Relaxed structures: Ge3N4

The amount of Bi in Ge3N4 was varied, by putting it in place of one Ge atom in cells of 28 and 14 atoms. In each cell the atoms and the lattice relaxed.

Bi substituting for Ge in Ge3N4 (I-43d), 8.33% Bi, spin-polarized, relaxed in PBEsol (GPAW):
{"group": "P-4", "cell": {"a": 6.896, "c": 7.008}, "sites": [["Bi", "1d", 0.5, 0.5, 0.5], ["Ge", "1a", 0, 0, 0], ["Ge", "2g", 0, 0.5, 0.7413], ["Ge", "4h", 0.1059, 0.7516, 0.369], ["Ge", "4h", 0.2444, 0.3758, 0.1122], ["N", "4h", 0.0293, 0.2201, 0.143], ["N", "4h", 0.0307, 0.2692, 0.6002], ["N", "4h", 0.2292, 0.5243, 0.8882], ["N", "4h", 0.2349, 0.5206, 0.3337]]}

Bi substituting for Ge in Ge3N4 (I-43d), 16.7% Bi, spin-polarized, relaxed in PBEsol (GPAW):
{"group": "I-4", "cell": {"a": 7.009, "c": 7.104}, "sites": [["Bi", "2d", 0, 0.5, 0.75], ["Ge", "2b", 0, 0, 0.5], ["Ge", "8g", 0.1076, 0.7532, 0.1306], ["N", "8g", 0.0254, 0.242, 0.9066], ["N", "8g", 0.03, 0.2333, 0.36]]}
